Relaxed structures: TaV2

In TaV2, one Ta atom in 8 was replaced by Zr or Hf. All runs used one cell of 24 atoms, in which the atoms and the lattice relaxed.

Zr substituting for Ta in TaV2 (Fd-3m), 1 in 8, relaxed in r2SCAN (VASP):
{"group": "P-43m", "cell": {"a": 7.137}, "sites": [["Ta", "3c", 0, 0.5, 0.5], ["Ta", "4e", 0.2527, 0.2527, 0.7473], ["V", "4e", 0.375, 0.375, 0.375], ["V", "12i", 0.1273, 0.1273, 0.3794], ["Zr", "1a", 0, 0, 0]]}

Zr substituting for Ta in TaV2 (Fd-3m), 1 in 8, relaxed in PBEsol (VASP):
{"group": "P-43m", "cell": {"a": 7.077}, "sites": [["Ta", "3c", 0, 0.5, 0.5], ["Ta", "4e", 0.2526, 0.2526, 0.7474], ["V", "4e", 0.3749, 0.3749, 0.3749], ["V", "12i", 0.1269, 0.1269, 0.3788], ["Zr", "1a", 0, 0, 0]]}

Hf substituting for Ta in TaV2 (Fd-3m), 1 in 8, relaxed in r2SCAN (VASP):
{"group": "P-43m", "cell": {"a": 7.13}, "sites": [["Hf", "1a", 0, 0, 0], ["Ta", "3c", 0, 0.5, 0.5], ["Ta", "4e", 0.252, 0.252, 0.748], ["V", "4e", 0.375, 0.375, 0.375], ["V", "12i", 0.1265, 0.1265, 0.3778]]}

Hf substituting for Ta in TaV2 (Fd-3m), 1 in 8, relaxed in PBEsol (VASP):
{"group": "P-43m", "cell": {"a": 7.071}, "sites": [["Hf", "1a", 0, 0, 0], ["Ta", "3c", 0, 0.5, 0.5], ["Ta", "4e", 0.2519, 0.2519, 0.7481], ["V", "4e", 0.3749, 0.3749, 0.3749], ["V", "12i", 0.1263, 0.1263, 0.3776]]}
